Ba2AlTaO6 (P4/mmm)

Ba2AlTaO6 was built from Pb2InTaO6 (P4/mmm; itself made from PbTiO3 by substitution) by replacing Pb by Ca, then replacing In by Al, then replacing Ca by Ba.

Method
The geometry is from PBE (GPAW, 800 eV cutoff) under symmetry constraints. Single-point runs followed with G0W0@PBE (VASP). Values from the machine-learned potential MACE-MPA-0 and rSCAN (VASP) follow a separate relaxation.

Computing times, on virtual CPUs of a shared Intel Xeon (Granite Rapids) server
Method | k-points | One run
PBE (GPAW) | 6×6×3 | 2.3 min on 2 CPUs
rSCAN (VASP) | 6×6×3 | not given
PBE0 (our DFT code) | 4×4×2 | not given
G0W0@PBE (VASP) | 3×3×2 | not given
MACE-MPA-0 | n/a | under 1 s on 1 CPU
One run is the wall time to compute the 10-atom cell from scratch, at fixed geometry with those k-points, plus any analysis of its bands, orbitals and charges, which differs between methods.

The G0W0@PBE k-mesh misses a band edge, which was reached by a step of 0.29 eV along the PBE bands.

Structure
Tetragonal, P4/mmm (No. 123), with a = 4.040 Å, c = 8.126 Å
O 2f (0, 1/2, 0), 2h (1/2, 1/2, 0.255), 2e (0, 1/2, 1/2)
Al 1c (1/2, 1/2, 0)
Ta 1d (1/2, 1/2, 1/2)
Ba 2g (0, 0, 0.225)

Ta has 6 O at 1.99 to 2.02 Å; Al has 6 O at 2.02 to 2.07 Å.

Stability
At 0 K, PBE finds no imaginary vibration at the zone centre.

Properties
Property | Method and value
Band gap (eV) | PBE gives 0.90, G0W0@PBE gives 2.44, rSCAN gives 1.19
Formation energy (eV/atom) | PBE gives −2.909, MACE-MPA-0 gives −3.072, rSCAN gives −3.255
Volume per atom (Å³) | PBE gives 13.26, MACE-MPA-0 gives 13.39, rSCAN gives 12.94
Bulk modulus (GPa) | MACE-MPA-0 gives 148
Shear modulus (GPa) | MACE-MPA-0 gives 96
Highest TO phonon at Γ (cm⁻¹) | PBE gives 673, MACE-MPA-0 gives 657

In PBE the gap is indirect; the valence edge is mainly O p; the conduction edge is mainly Ta d. In our DFT code, PBE gives a band gap of 1.00 eV.